Relaxed structures: Li2PbF6

One point defect at a time was put into Li2PbF6: F vacancy (site 1 of 2); F vacancy (site 2 of 2); Li interstitial. The perfect cell has 36 atoms. Its lattice was held, and the atoms relaxed.

Li2PbF6 (R3), relaxed in HSE06:
{"group": "R3", "cell": {"a": 5.328, "c": 14.052}, "sites": [["F", "9b", 0.0103, 0.3386, 0.0736], ["F", "9b", 0.0663, 0.7091, 0.5649], ["Li", "3a", 0, 0, 0.8019], ["Li", "3a", 0, 0, 0.9989], ["Pb", "3a", 0, 0, 0.489]]}

Li2PbF6 (R3), relaxed in PBEsol:
{"group": "R3", "cell": {"a": 5.32, "c": 13.979}, "sites": [["F", "9b", 0.0032, 0.3399, 0.2609], ["F", "9b", 0.0278, 0.6316, 0.7677], ["Li", "3a", 0, 0, 0.0001], ["Li", "3a", 0, 0, 0.1984], ["Pb", "3a", 0, 0, 0.5105]]}

A neutral F vacancy (site 1 of 2) in Li2PbF6 (R3), 36-atom cell, spin-polarized, relaxed in HSE06:
35
Lattice="0 6.152 4.6839 -5.3278 -3.076 4.6839 5.3278 -3.076 4.6839" pbc="T T T"
F 1.007 -1.896 3.286
F -2.03 0.119 3.343
F 0.995 1.718 3.313
Li 5.303 -3.059 4.706
F 1.894 0.022 5.591
F -3.586 -3.125 5.748
F 4.445 -1.517 5.749
F -3.663 -0.028 5.745
F -1.012 1.682 5.681
F 1.85 3.123 5.666
F 1.776 -3.175 5.76
F -0.916 4.652 5.801
Li 0.023 3.056 6.528
Li 2.616 -1.5 6.581
Pb -0.031 -0.022 6.658
Li -2.93 -1.555 6.771
F -1.985 -2.944 7.806
F -1.816 -0.409 7.815
F 0.629 1.615 7.792
F 1.154 -1.338 7.884
F 3.528 -0.218 7.929
F 3.813 3.277 7.939
F 0.946 -4.914 8.003
F -4.742 1.651 7.966
F -1.49 3.372 8.148
Li 0.259 2.685 9.212
Li 2.614 -1.414 9.327
Li -2.576 -1.527 9.379
F -0.863 -1.529 10.395
F -0.881 1.547 10.385
F 1.822 0.072 10.469
Li 0.04 0.009 11.306
Pb -2.637 1.524 11.529
Pb -0.065 -3.049 11.574
Pb 2.698 1.541 11.664

A neutral F vacancy (site 1 of 2) in Li2PbF6 (R3), 36-atom cell, spin-polarized, relaxed in PBEsol:
35
Lattice="0 6.143 4.6595 -5.32 -3.0715 4.6595 5.32 -3.0715 4.6595" pbc="T T T"
F 0.973 -1.865 3.285
F -1.996 0.12 3.346
F 1.002 1.69 3.308
Li 5.293 -3.059 4.692
F 1.9 -0.002 5.535
F -1.015 1.687 5.646
F 1.826 3.117 5.621
F 1.782 -3.151 5.716
F -3.581 -3.097 5.696
F 4.429 -1.529 5.706
F -3.649 -0.022 5.693
F -0.9 4.638 5.75
Li 2.618 -1.513 6.545
Li 0.024 3.058 6.506
Pb -0.018 -0.015 6.647
Li -2.919 -1.542 6.707
Pb -2.626 4.602 6.946
F -1.945 -2.907 7.754
F -1.842 -0.381 7.789
F 0.678 1.639 7.763
F 1.154 -1.385 7.86
F 3.487 -0.215 7.895
F -4.712 1.667 7.938
F 3.801 3.243 7.912
F 0.914 -4.893 7.966
F -1.476 3.33 8.113
Li 0.255 2.705 9.179
Li -2.587 -1.518 9.323
Li 2.593 -1.451 9.303
F -0.868 -1.512 10.326
F -0.866 1.532 10.316
F 1.803 0.058 10.395
Li 0.031 0.01 11.242
Pb -0.07 -3.045 11.525
Pb -2.635 1.528 11.477

A neutral F vacancy (site 1 of 2) in Li2PbF6 (R3), 36-atom cell, spin-polarized, relaxed in r2SCAN:
35
Lattice="0 6.0974 4.6002 -5.2805 -3.0487 4.6002 5.2805 -3.0487 4.6002" pbc="T T T"
F 0.956 -1.855 3.262
F -1.964 0.126 3.315
F 0.994 1.661 3.278
Li 5.257 -3.039 4.631
F 1.907 0.004 5.456
F 1.813 3.097 5.55
F -3.557 -3.065 5.634
F 1.775 -3.127 5.632
F 4.395 -1.522 5.632
F -3.613 -0.02 5.616
F -1.019 1.691 5.559
F -0.88 4.598 5.682
Li 0.035 3.021 6.412
Li 2.599 -1.5 6.46
Pb -0.043 -0.05 6.495
Li -2.885 -1.52 6.627
Pb -2.605 4.567 6.866
F 0.66 1.58 7.636
F -1.9 -2.872 7.662
F 1.12 -1.383 7.745
F -1.831 -0.334 7.704
F 3.449 -0.191 7.802
F 3.761 3.197 7.828
F 0.894 -4.837 7.874
F -4.652 1.656 7.85
F -1.48 3.296 8.043
Li 0.246 2.664 9.044
Li -2.557 -1.488 9.201
Li 2.552 -1.433 9.174
F -0.854 -1.492 10.192
F -0.854 1.516 10.19
F 1.783 0.055 10.261
Li 0.032 0.01 11.096
Pb -2.613 1.521 11.348
Pb -0.069 -3.021 11.387

A neutral F vacancy (site 2 of 2) in Li2PbF6 (R3), 36-atom cell, spin-polarized, relaxed in HSE06:
35
Lattice="0 6.152 4.6839 -5.3278 -3.076 4.6839 5.3278 -3.076 4.6839" pbc="T T T"
F 1.065 1.638 3.22
F -1.991 0.099 3.273
Li 2.626 1.436 4.674
Li -2.612 1.51 4.676
Li -0.051 -2.739 4.775
F -3.579 -3.183 5.701
F 1.749 -3.11 5.741
F 4.456 -1.516 5.688
F -3.56 -0.01 5.728
F 1.805 3.053 5.651
F -0.977 4.718 5.681
F -0.86 -1.441 5.806
F 1.767 0.03 5.756
F -0.89 1.638 5.8
Li -0.033 3.217 6.257
Li -2.631 -1.532 6.642
Li 2.623 -1.483 6.598
Pb -0.006 0.063 7.068
F -2.093 -3.059 7.922
F -4.705 1.617 7.926
F 3.809 3.218 7.859
F 0.975 4.039 7.865
F 0.923 -4.929 7.96
F 1.221 -1.421 8.016
F -1.859 -0.388 8.042
F 3.632 -0.286 7.953
F -1.505 3.312 7.957
Li -0.033 -6.113 9.335
F -0.904 1.566 10.324
F -0.847 -1.606 10.382
F 1.805 0.098 10.382
Li 0.03 -0.043 11.259
Pb 0.016 -3.107 11.533
Pb -2.644 1.483 11.479
Pb 2.65 1.566 11.592

A neutral F vacancy (site 2 of 2) in Li2PbF6 (R3), 36-atom cell, spin-polarized, relaxed in PBEsol:
35
Lattice="0 6.143 4.6595 -5.32 -3.0715 4.6595 5.32 -3.0715 4.6595" pbc="T T T"
F 0.955 -2.093 3.183
F 1.064 1.608 3.213
F -1.959 0.12 3.268
Li 2.633 1.444 4.661
Li -2.619 1.526 4.674
Li -0.05 -2.79 4.781
F 4.433 -1.519 5.648
F 1.791 3.035 5.622
F -0.956 4.714 5.641
F -3.564 -3.152 5.653
F 1.747 -3.097 5.697
F -0.891 -1.462 5.747
F -3.548 -0.011 5.679
F 1.776 0.019 5.7
F -0.893 1.646 5.735
Li -0.039 3.212 6.271
Li -2.645 -1.536 6.592
Li 2.625 -1.487 6.564
Pb -0.017 0.05 7.008
F 3.811 3.188 7.833
F 0.898 -4.904 7.929
F -2.054 -3.028 7.888
F 3.592 -0.262 7.922
F -4.673 1.641 7.899
F -1.48 3.26 7.91
F 1.217 -1.444 7.98
F -1.894 -0.36 8.001
Li -0.03 -6.104 9.298
F -0.851 -1.581 10.31
F 1.802 0.081 10.319
F -0.874 1.56 10.256
Li 0.032 -0.035 11.191
Pb -2.635 1.486 11.427
Pb 0.013 -3.095 11.484
Pb 2.655 1.563 11.544

A neutral F vacancy (site 2 of 2) in Li2PbF6 (R3), 36-atom cell, spin-polarized, relaxed in r2SCAN:
35
Lattice="0 6.0974 4.6002 -5.2805 -3.0487 4.6002 5.2805 -3.0487 4.6002" pbc="T T T"
F 0.935 -2.025 3.147
F -1.919 0.111 3.227
F 1.045 1.576 3.18
Li 2.597 1.433 4.594
Li -2.589 1.489 4.605
Li -0.041 -2.741 4.724
F -3.523 -3.107 5.565
F 1.744 -3.083 5.598
F 4.386 -1.519 5.564
F -3.524 -0.023 5.593
F 1.752 0.018 5.632
F 1.772 3.006 5.561
F -0.943 4.665 5.56
F -0.856 -1.412 5.702
F -0.883 1.62 5.659
Li -0.036 3.179 6.193
Li -2.604 -1.505 6.502
Li 2.592 -1.488 6.459
Pb 0.003 0.086 6.988
F 3.767 3.15 7.738
F 0.873 -4.854 7.825
F -2.01 -2.992 7.794
F 3.545 -0.251 7.825
F -4.625 1.623 7.803
F -1.477 3.216 7.828
F 1.189 -1.49 7.868
F -1.903 -0.319 7.906
Li -0.03 -6.068 9.17
F -0.854 1.547 10.117
F -0.849 -1.567 10.168
F 1.785 0.063 10.179
Li 0.028 -0.039 11.045
Pb 0.006 -3.08 11.337
Pb -2.611 1.488 11.282
Pb 2.635 1.542 11.399

A neutral Li interstitial in Li2PbF6 (R3), 36-atom cell, spin-polarized, relaxed in HSE06:
{"group": "R3", "cell": {"a": 10.656, "c": 14.052}, "sites": [["F", "9b", 0.0002, 0.3257, 0.4251], ["F", "9b", 0.0021, 0.8327, 0.4293], ["F", "9b", 0.0046, 0.1686, 0.2625], ["F", "9b", 0.0293, 0.6785, 0.9387], ["F", "9b", 0.0423, 0.2123, 0.9311], ["F", "9b", 0.1551, 0.1471, 0.0961], ["F", "9b", 0.1572, 0.0218, 0.604], ["F", "9b", 0.1671, 0.6729, 0.4293], ["Li", "3a", 0, 0, 0.1937], ["Li", "3a", 0, 0, 0.5015], ["Li", "3a", 0, 0, 0.697], ["Li", "9b", 0.0171, 0.5154, 0.7074], ["Li", "9b", 0.169, 0.8294, 0.8328], ["Pb", "3a", 0, 0, 0.9777], ["Pb", "9b", 0.0031, 0.5016, 0.0124]]}

A neutral Li interstitial in Li2PbF6 (R3), 36-atom cell, spin-polarized, relaxed in PBEsol:
{"group": "R3", "cell": {"a": 10.64, "c": 13.979}, "sites": [["F", "9b", 0.0005, 0.832, 0.4304], ["F", "9b", 0.0005, 0.1659, 0.2629], ["F", "9b", 0.0075, 0.3393, 0.0935], ["F", "9b", 0.0285, 0.6802, 0.9378], ["F", "9b", 0.0399, 0.213, 0.9301], ["F", "9b", 0.1547, 0.1481, 0.0969], ["F", "9b", 0.1547, 0.0179, 0.6036], ["F", "9b", 0.1679, 0.6716, 0.4309], ["Li", "3a", 0, 0, 0.1932], ["Li", "3a", 0, 0, 0.5012], ["Li", "3a", 0, 0, 0.6982], ["Li", "9b", 0.0152, 0.514, 0.7059], ["Li", "9b", 0.1692, 0.83, 0.831], ["Pb", "3a", 0, 0, 0.9774], ["Pb", "9b", 0.0027, 0.5011, 0.0123]]}

A neutral Li interstitial in Li2PbF6 (R3), 36-atom cell, spin-polarized, relaxed in r2SCAN:
{"group": "R3", "cell": {"a": 10.561, "c": 13.801}, "sites": [["F", "9b", 0.001, 0.1644, 0.2624], ["F", "9b", 0.0087, 0.3403, 0.0953], ["F", "9b", 0.0272, 0.6799, 0.9368], ["F", "9b", 0.0368, 0.2157, 0.9307], ["F", "9b", 0.1542, 0.0158, 0.6038], ["F", "9b", 0.1547, 0.147, 0.0947], ["F", "9b", 0.1652, 0.6675, 0.0977], ["F", "9b", 0.1682, 0.671, 0.4322], ["Li", "3a", 0, 0, 0.1906], ["Li", "3a", 0, 0, 0.502], ["Li", "3a", 0, 0, 0.6983], ["Li", "9b", 0.0161, 0.5142, 0.7068], ["Li", "9b", 0.1698, 0.342, 0.8315], ["Pb", "3a", 0, 0, 0.972], ["Pb", "9b", 0.0027, 0.5011, 0.0125]]}
